Tetragonal CePdAlGa5 from first principles

This crystal was derived from LaPdGa6 (P4/mmm) by replacing La by Ce, then replacing 16.7% of the Ga by Al in an ordered pattern.

The geometry is from PBEsol (VASP, 500 eV cutoff) under symmetry constraints. Single-point runs followed with PBEsol+SOC (VASP). Values from the machine-learned potential MACE-MPA-0 follow a separate relaxation.

Computing times, on virtual CPUs of a shared AMD EPYC server
Method | k-points | One run
PBEsol (VASP) | 8×8×5 | not given
PBEsol+SOC (VASP) | 8×8×5 | not given
r2SCAN (our DFT code) | 8×8×5 | 2.8 min on 2 CPUs
mBEEF (VASP) | 8×8×5 | not given
MACE-MPA-0 | n/a | under 1 s on 1 CPU
One run is the wall time to compute the 8-atom cell from scratch, at fixed geometry with those k-points, plus any analysis of its bands, orbitals and charges, which differs between methods.

The spins were started parallel, and another order may lie lower.

data_CePdAlGa5
_symmetry_space_group_name_H-M 'P4mm'
_symmetry_Int_Tables_number 99
_cell_length_a 4.325
_cell_length_b 4.325
_cell_length_c 7.823
_cell_angle_alpha 90
_cell_angle_beta 90
_cell_angle_gamma 90
loop_
_atom_site_label
_atom_site_fract_x
_atom_site_fract_y
_atom_site_fract_z
Al1 0.5 0.5 0.1519
Ga1 0.5 0.5 0.8484
Ga2 0 0.5 0.3265
Ga3 0 0.5 0.673
Pd1 0 0 0.5016
Ce1 0 0 0.999

Property | PBEsol | PBEsol+SOC | MACE-MPA-0
Formation energy (eV/atom) | −0.460 | n/a | −0.465
Spin moment per atom (μB) | 0.04 | 0.04 | n/a
Volume per atom (Å³) | 18.29 | n/a | 19.34
Bulk modulus (GPa) | n/a | n/a | 76

It has no band gap in PBEsol, and the states at the Fermi level are mainly Ce f. With 11×11×6 k-points in place of 8×8×5, PBEsol gives a spin moment per atom of 0.00 μB. PBEsol in our DFT code has no result, as its electronic state failed the program's own checks. LDA in our DFT code has no result, as its electronic state failed the program's own checks.

At 0 K, MACE-MPA-0 finds no imaginary vibration in a supercell of 32 atoms. Its PBEsol energy of mixing from CePdGa6 and CePdAl6 in the P4/mmm structure is +29 meV/atom.